Computed properties of Sn4Ta4C5Ge3 (P3m1)

This crystal was modelled from Sn4Si4C5Ge3 (P3m1; itself made from SiC by substitution) by replacing Si by Ta.

rev-vdW-DF2: plane-wave DFT (Quantum ESPRESSO), gave the structure

Computing times, on virtual CPUs of a shared server
Method | k-points | One run
rev-vdW-DF2 (Quantum ESPRESSO) | 11×11×1 | 5.9 min on 8 CPUs
r2SCAN (VASP) | 11×11×1 | not given
One run is the wall time to compute the 16-atom cell from scratch, at fixed geometry with those k-points, plus any analysis of its bands, orbitals and charges, which differs between methods.

A machine-learned potential finds that this structure, once disturbed, distorts and gains at least 76 meV per atom. The density of states is a broadened average over interpolated bands, and can be 20% or more from the value at the Fermi level itself. The formation energy's elemental references include diamond-cubic C.

The crystal is trigonal, P3m1 (No. 156), with a = 3.428 Å, c = 28.950 Å. Its sites are C 1c (2/3, 1/3, 0.0404), 1b (1/3, 2/3, 0.7430), 1c (2/3, 1/3, 0.6392), 1b (1/3, 2/3, 0.9450), 1c (2/3, 1/3, 0.8481); Ta 1b (1/3, 2/3, 0.0606), 1c (2/3, 1/3, 0.5673), 1b (1/3, 2/3, 0.8740), 1c (2/3, 1/3, 0.9684); Ge 1b (1/3, 2/3, 0.1510), 1b (1/3, 2/3, 0.5046), 1c (2/3, 1/3, 0.3362); Sn 1c (2/3, 1/3, 0.2252), 1b (1/3, 2/3, 0.4103), 1b (1/3, 2/3, 0.6664), 1c (2/3, 1/3, 0.7703).

Formation energy (eV/atom): rev-vdW-DF2 gives 0.406
Volume per atom (Å³): rev-vdW-DF2 gives 18.42
Density of states within 0.4 eV of E_F (states/eV per atom): rev-vdW-DF2 gives 0.55

It has no band gap in rev-vdW-DF2.

In rev-vdW-DF2 it is unstable against its elements.